Relaxed structures: HfZrMnFe

One point defect at a time was put into HfZrMnFe: Fe-on-Mn antisite; Zr-on-Mn antisite; Zr-on-Fe antisite. The perfect cell has 32 atoms. Its lattice was held, and the atoms relaxed.

HfZrMnFe (F-43m), spin-polarized, relaxed in PBEsol:
{"group": "F-43m", "cell": {"a": 6.239}, "sites": [["Fe", "4c", 0.25, 0.25, 0.25], ["Hf", "4a", 0, 0, 0], ["Mn", "4d", 0.25, 0.25, 0.75], ["Zr", "4b", 0, 0, 0.5]]}

A neutral Fe-on-Mn antisite in HfZrMnFe (F-43m), 32-atom cell, spin-polarized, relaxed in PBEsol:
{"group": "F-43m", "cell": {"a": 12.477}, "sites": [["Fe", "4a", 0, 0, 0], ["Fe", "4b", 0, 0, 0.5], ["Fe", "4d", 0.25, 0.25, 0.75], ["Fe", "24g", 0.0003, 0.25, 0.75], ["Hf", "16e", 0.1249, 0.1249, 0.1249], ["Hf", "16e", 0.125, 0.125, 0.625], ["Mn", "4c", 0.25, 0.25, 0.25], ["Mn", "24f", 0, 0, 0.25], ["Zr", "16e", 0.1249, 0.1249, 0.8751], ["Zr", "16e", 0.1249, 0.1249, 0.3751]]}

A neutral Zr-on-Mn antisite in HfZrMnFe (F-43m), 32-atom cell, spin-polarized, relaxed in PBEsol:
{"group": "F-43m", "cell": {"a": 12.477}, "sites": [["Fe", "4a", 0, 0, 0], ["Fe", "4b", 0, 0, 0.5], ["Fe", "24g", 0.0034, 0.25, 0.75], ["Hf", "16e", 0.1195, 0.1195, 0.6195], ["Hf", "16e", 0.1265, 0.1265, 0.1265], ["Mn", "4c", 0.25, 0.25, 0.25], ["Mn", "24f", 0, 0, 0.2499], ["Zr", "4d", 0.25, 0.25, 0.75], ["Zr", "16e", 0.1201, 0.1201, 0.8799], ["Zr", "16e", 0.1266, 0.1266, 0.3734]]}

A neutral Zr-on-Fe antisite in HfZrMnFe (F-43m), 32-atom cell, spin-polarized, relaxed in PBEsol:
{"group": "F-43m", "cell": {"a": 12.477}, "sites": [["Fe", "4b", 0, 0, 0.5], ["Fe", "24g", 0.0001, 0.25, 0.75], ["Hf", "16e", 0.1237, 0.1237, 0.6237], ["Hf", "16e", 0.1305, 0.1305, 0.1305], ["Mn", "4c", 0.25, 0.25, 0.25], ["Mn", "4d", 0.25, 0.25, 0.75], ["Mn", "24f", 0, 0, 0.2461], ["Zr", "4a", 0, 0, 0], ["Zr", "16e", 0.1236, 0.1236, 0.3764], ["Zr", "16e", 0.1301, 0.1301, 0.8699]]}
